Relaxed structures: Bi2Se2Te

In Bi2Se2Te, one Te atom in 7 was replaced by P, S or Br. All runs used one cell of 35 atoms, in which the atoms and the lattice relaxed.

Bi2Se2Te (R-3m), relaxed in HSE06+D3(BJ):
{"group": "R-3m", "cell": {"a": 4.171, "c": 28.889}, "sites": [["Bi", "6c", 0, 0, 0.4056], ["Se", "6c", 0, 0, 0.2093], ["Te", "3a", 0, 0, 0]]}

P substituting for Te in Bi2Se2Te (R-3m), 1 in 7, relaxed in r2SCAN+D3(BJ):
{"group": "R-3", "cell": {"a": 11.142, "c": 29.505}, "sites": [["Bi", "6c", 0, 0, 0.4082], ["Bi", "18f", 0.0442, 0.225, 0.065], ["Bi", "18f", 0.0508, 0.241, 0.2604], ["P", "3a", 0, 0, 0], ["Se", "6c", 0, 0, 0.2098], ["Se", "18f", 0.0404, 0.2403, 0.4548], ["Se", "18f", 0.0465, 0.235, 0.8793], ["Te", "18f", 0.0459, 0.2346, 0.6664]]}

P substituting for Te in Bi2Se2Te (R-3m), 1 in 7, relaxed in rVV10:
{"group": "R-3", "cell": {"a": 11.383, "c": 29.418}, "sites": [["Bi", "6c", 0, 0, 0.4095], ["Bi", "18f", 0.0445, 0.8193, 0.0666], ["Bi", "18f", 0.0511, 0.8102, 0.2591], ["P", "3a", 0, 0, 0], ["Se", "6c", 0, 0, 0.2074], ["Se", "18f", 0.0404, 0.8001, 0.4575], ["Se", "18f", 0.0467, 0.8112, 0.8767], ["Te", "18f", 0.046, 0.8116, 0.6664]]}

P substituting for Te in Bi2Se2Te (R-3m), 1 in 7, relaxed in HSE06+D3(BJ):
{"group": "R-3", "cell": {"a": 10.952, "c": 28.633}, "sites": [["Bi", "6c", 0, 0, 0.4097], ["Bi", "18f", 0.0441, 0.8192, 0.066], ["Bi", "18f", 0.0507, 0.8097, 0.2592], ["P", "3a", 0, 0, 0], ["Se", "6c", 0, 0, 0.207], ["Se", "18f", 0.0398, 0.799, 0.4578], ["Se", "18f", 0.0466, 0.8115, 0.8763], ["Te", "18f", 0.0459, 0.8121, 0.6664]]}

S substituting for Te in Bi2Se2Te (R-3m), 1 in 7, relaxed in r2SCAN+D3(BJ):
{"group": "R-3", "cell": {"a": 11.154, "c": 29.833}, "sites": [["Bi", "6c", 0, 0, 0.4048], ["Bi", "18f", 0.046, 0.816, 0.0671], ["Bi", "18f", 0.0495, 0.8105, 0.2618], ["S", "3a", 0, 0, 0], ["Se", "6c", 0, 0, 0.2116], ["Se", "18f", 0.0371, 0.7979, 0.4529], ["Se", "18f", 0.0469, 0.8103, 0.8799], ["Te", "18f", 0.0472, 0.8114, 0.6667]]}

S substituting for Te in Bi2Se2Te (R-3m), 1 in 7, relaxed in rVV10:
{"group": "R-3", "cell": {"a": 11.395, "c": 29.54}, "sites": [["Bi", "6c", 0, 0, 0.4069], ["Bi", "18f", 0.0459, 0.2299, 0.0687], ["Bi", "18f", 0.0497, 0.2391, 0.2599], ["S", "3a", 0, 0, 0], ["Se", "6c", 0, 0, 0.2082], ["Se", "18f", 0.0371, 0.239, 0.4563], ["Se", "18f", 0.047, 0.2366, 0.8768], ["Te", "18f", 0.0472, 0.2356, 0.6667]]}

S substituting for Te in Bi2Se2Te (R-3m), 1 in 7, relaxed in HSE06+D3(BJ):
{"group": "R-3", "cell": {"a": 10.989, "c": 28.767}, "sites": [["Bi", "6c", 0, 0, 0.4066], ["Bi", "18f", 0.0459, 0.2295, 0.0684], ["Bi", "18f", 0.0497, 0.2391, 0.2601], ["S", "3a", 0, 0, 0], ["Se", "6c", 0, 0, 0.2082], ["Se", "18f", 0.0365, 0.2391, 0.4563], ["Se", "18f", 0.0471, 0.2368, 0.8765], ["Te", "18f", 0.047, 0.2352, 0.6667]]}

Br substituting for Te in Bi2Se2Te (R-3m), 1 in 7, relaxed in r2SCAN+D3(BJ):
{"group": "R-3", "cell": {"a": 11.241, "c": 29.845}, "sites": [["Bi", "6c", 0, 0, 0.4019], ["Bi", "18f", 0.0467, 0.8101, 0.2629], ["Bi", "18f", 0.0488, 0.8082, 0.0731], ["Br", "3a", 0, 0, 0], ["Se", "6c", 0, 0, 0.213], ["Se", "18f", 0.0433, 0.806, 0.4535], ["Se", "18f", 0.0477, 0.8086, 0.8787], ["Te", "18f", 0.0489, 0.8096, 0.6669]]}

Br substituting for Te in Bi2Se2Te (R-3m), 1 in 7, relaxed in rVV10:
{"group": "R-3", "cell": {"a": 11.476, "c": 29.613}, "sites": [["Bi", "6c", 0, 0, 0.404], ["Bi", "18f", 0.0467, 0.2367, 0.2611], ["Bi", "18f", 0.0489, 0.2406, 0.0743], ["Br", "3a", 0, 0, 0], ["Se", "6c", 0, 0, 0.2098], ["Se", "18f", 0.0432, 0.2373, 0.4567], ["Se", "18f", 0.0477, 0.2387, 0.8759], ["Te", "18f", 0.0489, 0.2391, 0.6668]]}

Br substituting for Te in Bi2Se2Te (R-3m), 1 in 7, relaxed in HSE06+D3(BJ):
{"group": "R-3", "cell": {"a": 11.077, "c": 28.789}, "sites": [["Bi", "6c", 0, 0, 0.4035], ["Bi", "18f", 0.0469, 0.2368, 0.2614], ["Bi", "18f", 0.0487, 0.2398, 0.0742], ["Br", "3a", 0, 0, 0], ["Se", "6c", 0, 0, 0.2097], ["Se", "18f", 0.0432, 0.2371, 0.4567], ["Se", "18f", 0.048, 0.2391, 0.8755], ["Te", "18f", 0.0487, 0.2394, 0.6669]]}
